Relaxed structures: AgMn2InTe4

In AgMn2InTe4, every In atom was replaced by Ga or Tl. Each began in the structure of AgMn2InTe4, and the atoms and the lattice relaxed within its symmetry.

AgMn2InTe4 (I-42m), spin-polarized, relaxed in HISS (our DFT code):
{"group": "I-42m", "cell": {"a": 6.462, "c": 12.702}, "sites": [["Ag", "2a", 0, 0, 0], ["In", "2b", 0, 0, 0.5], ["Mn", "4d", 0, 0.5, 0.25], ["Te", "8i", 0.2481, 0.2481, 0.3728]]}

AgMn2InTe4 (I-42m), spin-polarized, relaxed in LDA (CP2K):
{"group": "I-42m", "cell": {"a": 6.267, "c": 12.33}, "sites": [["Ag", "2a", 0, 0, 0], ["In", "2b", 0, 0, 0.5], ["Mn", "4d", 0, 0.5, 0.25], ["Te", "8i", 0.2463, 0.2463, 0.8668]]}

AgMn2GaTe4 (I-42m), spin-polarized, relaxed in HSE06 (our DFT code):
{"group": "I-42m", "cell": {"a": 6.385, "c": 12.41}, "sites": [["Ag", "2a", 0, 0, 0], ["Ga", "2b", 0, 0, 0.5], ["Mn", "4d", 0, 0.5, 0.25], ["Te", "8i", 0.2379, 0.2379, 0.3768]]}

AgMn2GaTe4 (I-42m), spin-polarized, relaxed in PBEsol (our DFT code):
{"group": "I-42m", "cell": {"a": 6.198, "c": 12.169}, "sites": [["Ag", "2a", 0, 0, 0], ["Ga", "2b", 0, 0, 0.5], ["Mn", "4d", 0, 0.5, 0.25], ["Te", "8i", 0.2422, 0.2422, 0.3722]]}

AgMn2GaTe4 (I-42m), spin-polarized, relaxed in r2SCAN (our DFT code):
{"group": "I-42m", "cell": {"a": 6.339, "c": 12.331}, "sites": [["Ag", "2a", 0, 0, 0], ["Ga", "2b", 0, 0, 0.5], ["Mn", "4d", 0, 0.5, 0.25], ["Te", "8i", 0.239, 0.239, 0.3752]]}

AgMn2GaTe4 (I-42m), spin-polarized, relaxed in MS0 (VASP):
{"group": "I-42m", "cell": {"a": 6.261, "c": 12.43}, "sites": [["Ag", "2a", 0, 0, 0], ["Ga", "2b", 0, 0, 0.5], ["Mn", "4d", 0, 0.5, 0.25], ["Te", "8i", 0.2424, 0.2424, 0.3758]]}

AgMn2GaTe4 (I-42m), spin-polarized, relaxed in HISS (our DFT code):
{"group": "I-42m", "cell": {"a": 6.381, "c": 12.388}, "sites": [["Ag", "2a", 0, 0, 0], ["Ga", "2b", 0, 0, 0.5], ["Mn", "4d", 0, 0.5, 0.25], ["Te", "8i", 0.2367, 0.2367, 0.3779]]}

AgMn2TlTe4 (I-42m), spin-polarized, relaxed in PBEsol (our DFT code):
{"group": "I-42m", "cell": {"a": 6.314, "c": 12.511}, "sites": [["Ag", "2a", 0, 0, 0], ["Mn", "4d", 0, 0.5, 0.25], ["Te", "8i", 0.24, 0.24, 0.8636], ["Tl", "2b", 0, 0, 0.5]]}

AgMn2TlTe4 (I-42m), spin-polarized, relaxed in r2SCAN (our DFT code):
{"group": "I-42m", "cell": {"a": 6.448, "c": 12.759}, "sites": [["Ag", "2a", 0, 0, 0], ["Mn", "4d", 0, 0.5, 0.25], ["Te", "8i", 0.2434, 0.2434, 0.8673], ["Tl", "2b", 0, 0, 0.5]]}

AgMn2TlTe4 (I-42m), spin-polarized, relaxed in MS0 (VASP):
{"group": "I-42m", "cell": {"a": 6.38, "c": 12.7}, "sites": [["Ag", "2a", 0, 0, 0], ["Mn", "4d", 0, 0.5, 0.25], ["Te", "8i", 0.2416, 0.2416, 0.8686], ["Tl", "2b", 0, 0, 0.5]]}

AgMn2TlTe4 (I-42m), spin-polarized, relaxed in HISS (our DFT code):
{"group": "I-42m", "cell": {"a": 6.485, "c": 12.774}, "sites": [["Ag", "2a", 0, 0, 0], ["Mn", "4d", 0, 0.5, 0.25], ["Te", "8i", 0.2478, 0.2478, 0.8711], ["Tl", "2b", 0, 0, 0.5]]}

AgMn2TlTe4 (I-42m), spin-polarized, relaxed in LDA (CP2K):
{"group": "I-42m", "cell": {"a": 6.297, "c": 12.394}, "sites": [["Ag", "2a", 0, 0, 0], ["Mn", "4d", 0, 0.5, 0.25], ["Te", "8i", 0.2405, 0.2405, 0.8637], ["Tl", "2b", 0, 0, 0.5]]}

AgMn2GaTe4 (I-42m), held on the lattice of AgMn2InTe4, spin-polarized, relaxed in HSE06 (our DFT code):
{"group": "I-42m", "cell": {"a": 6.467, "c": 12.726}, "sites": [["Ag", "2a", 0, 0, 0], ["Ga", "2b", 0, 0, 0.5], ["Mn", "4d", 0, 0.5, 0.25], ["Te", "8i", 0.2369, 0.2369, 0.3771]]}

AgMn2GaTe4 (I-42m), held on the lattice of AgMn2InTe4, spin-polarized, relaxed in PBEsol (our DFT code):
{"group": "I-42m", "cell": {"a": 6.292, "c": 12.429}, "sites": [["Ag", "2a", 0, 0, 0], ["Ga", "2b", 0, 0, 0.5], ["Mn", "4d", 0, 0.5, 0.25], ["Te", "8i", 0.2418, 0.2418, 0.3728]]}

AgMn2GaTe4 (I-42m), held on the lattice of AgMn2InTe4, spin-polarized, relaxed in r2SCAN (our DFT code):
{"group": "I-42m", "cell": {"a": 6.423, "c": 12.654}, "sites": [["Ag", "2a", 0, 0, 0], ["Ga", "2b", 0, 0, 0.5], ["Mn", "4d", 0, 0.5, 0.25], ["Te", "8i", 0.2382, 0.2382, 0.3757]]}

AgMn2GaTe4 (I-42m), held on the lattice of AgMn2InTe4, spin-polarized, relaxed in MS0 (VASP):
{"group": "I-42m", "cell": {"a": 6.385, "c": 12.592}, "sites": [["Ag", "2a", 0, 0, 0], ["Ga", "2b", 0, 0, 0.5], ["Mn", "4d", 0, 0.5, 0.25], ["Te", "8i", 0.2413, 0.2413, 0.3761]]}

AgMn2GaTe4 (I-42m), held on the lattice of AgMn2InTe4, spin-polarized, relaxed in HISS (our DFT code):
{"group": "I-42m", "cell": {"a": 6.462, "c": 12.705}, "sites": [["Ag", "2a", 0, 0, 0], ["Ga", "2b", 0, 0, 0.5], ["Mn", "4d", 0, 0.5, 0.25], ["Te", "8i", 0.2355, 0.2355, 0.3782]]}
